WV3Se7Te (P3m1)

WV3Se7Te was modelled from WMo3Se7Te (P3m1; itself made from MoSe2 by substitution) by replacing Mo by V.

How was it computed?
Structure relaxed by PBE+D3(BJ) in the program VASP. Also run on that structure: r2SCAN+rVV10 (VASP) and LDA (Quantum ESPRESSO).

Computing times, on virtual CPUs of a shared server
Method | k-points | Work | Runs | Total CPU time
LDA (Quantum ESPRESSO) | 11×11×1 | 4 cells of 12 atoms, fixed geometry | 4 | 2.5 h
This crystal was computed as one of a series. A total includes any relaxation, mostly from another method's geometry, and further runs for band edges, spin states, other properties or references, whose cells and meshes can differ.

The density of states is a broadened average over interpolated bands, and can be 20% or more from the value at the Fermi level itself. The spins were started parallel, and another order may lie lower.

Where are the atoms?
data_WV3Se7Te
_symmetry_space_group_name_H-M 'P3m1'
_symmetry_Int_Tables_number 156
_cell_length_a 3.314
_cell_length_b 3.314
_cell_length_c 25.202
_cell_angle_alpha 90
_cell_angle_beta 90
_cell_angle_gamma 120
loop_
_atom_site_label
_atom_site_fract_x
_atom_site_fract_y
_atom_site_fract_z
Se1 0 0 0.4359
Se2 0.3333 0.6667 0.1841
Se3 0 0 0.303
Se4 0.3333 0.6667 0.0582
Se5 0 0 0.9404
Se6 0.3333 0.6667 0.6972
Se7 0 0 0.8145
V1 0 0 0.1211
V2 0.3333 0.6667 0.8776
V3 0 0 0.6366
Te1 0.3333 0.6667 0.562
W1 0.3333 0.6667 0.3694

What does the calculation predict?
Method | Formation energy (eV/atom) | Spin moment per atom (μB) | Volume per atom (Å³) | Density of states within 0.4 eV of E_F (states/eV per atom)
PBE+D3(BJ) | −0.600 | 0.22 | 19.97 | 0.40
r2SCAN+rVV10 | n/a | 0.24 | n/a | 0.21
LDA | n/a | 0.16 | n/a | 0.55

It has no band gap in PBE+D3(BJ), and the states at the Fermi level are mainly V d.